Crystal record: Y3Cu2PdIn3 (P-62m)

This crystal was modelled from YCuIn (P-62m) by replacing 33.3% of the Cu by Pd in an ordered pattern.

Our DFT code relaxed the cell in r2SCAN, with our DFT code's soft PAW datasets, plane waves to 500 eV, Gaussian smearing of 0.1 eV. A copy was also relaxed with the hybrid HSE06 (our DFT code), PBEsol (our DFT code) and the machine-learned potential PET-MAD-S 1.6.

Computing times, on virtual CPUs of a shared AMD EPYC server
Method | k-points | One run
r2SCAN (our DFT code) | 5×5×8 | 61 s on 1 CPU
PBEsol (our DFT code) | 5×5×8 | 39 s on 1 CPU
r2SCAN+D3(BJ) (our DFT code) | 5×5×8 | 38 s on 1 CPU
TM (VASP) | 5×5×8 | not given
HSE06 (our DFT code) | 5×5×8 | 51 s on 8 CPUs
HISS (our DFT code) | 5×5×8 | 48 s on 8 CPUs
PET-MAD-S 1.6 | n/a | under 1 s on 1 CPU
One run is the wall time to compute the 9-atom cell from scratch, at fixed geometry with those k-points, plus any analysis of its bands, orbitals and charges, which differs between methods.

HSE06 tends to make a metal's bands too wide and its moments too large, so a GGA is often nearer to measurement. The density of states is a broadened average over interpolated bands, and can be 20% or more from the value at the Fermi level itself.

The crystal is hexagonal (P-62m). Its primitive cell in extended XYZ format, in Å:
9
Lattice="7.5846 0 0 -3.7923 6.5685 0 0 0 3.8428" pbc="T T T"
Pd 0 0 0
Cu 0 4.379 1.921
Cu 3.792 2.189 1.921
Y 3.086 0 0
Y 2.249 3.896 0
Y -1.543 2.673 0
In 5.586 0 1.921
In 0.999 1.731 1.921
In -2.793 4.838 1.921

At 0 K, r2SCAN finds no imaginary vibration at the zone centre.

Property | r2SCAN | HSE06 | PBEsol | PET-MAD-S 1.6
Formation energy (eV/atom) | −0.635 | −0.664 | −0.587 | −0.635
Volume per atom (Å³) | 21.27 | 21.47 | 20.65 | 21.37
Bulk modulus (GPa) | n/a | 82 | 91 | 75
Density of states within 0.4 eV of E_F (states/eV per atom) | 0.54 | 0.45 | 0.59 | n/a
Shear modulus (GPa) | n/a | 39 | 43 | 33
Debye temperature from elasticity (K) | n/a | 279 | 290 | 255

It has no band gap in r2SCAN. It has none in HSE06 or HISS either.